Relaxed structures: In2Al5

In In2Al5, every In atom was replaced by Mg or Sn. Each began in the structure of In2Al5, and the atoms and the lattice relaxed within its symmetry.

Mg2Al5 (I4/mmm), held on the lattice of In2Al5, relaxed in PBEsol (VASP):
{"group": "I4/mmm", "cell": {"a": 2.95, "c": 30.608}, "sites": [["Al", "2b", 0, 0, 0.5], ["Al", "4e", 0, 0, 0.2172], ["Al", "4e", 0, 0, 0.349], ["Mg", "4e", 0, 0, 0.0745]]}
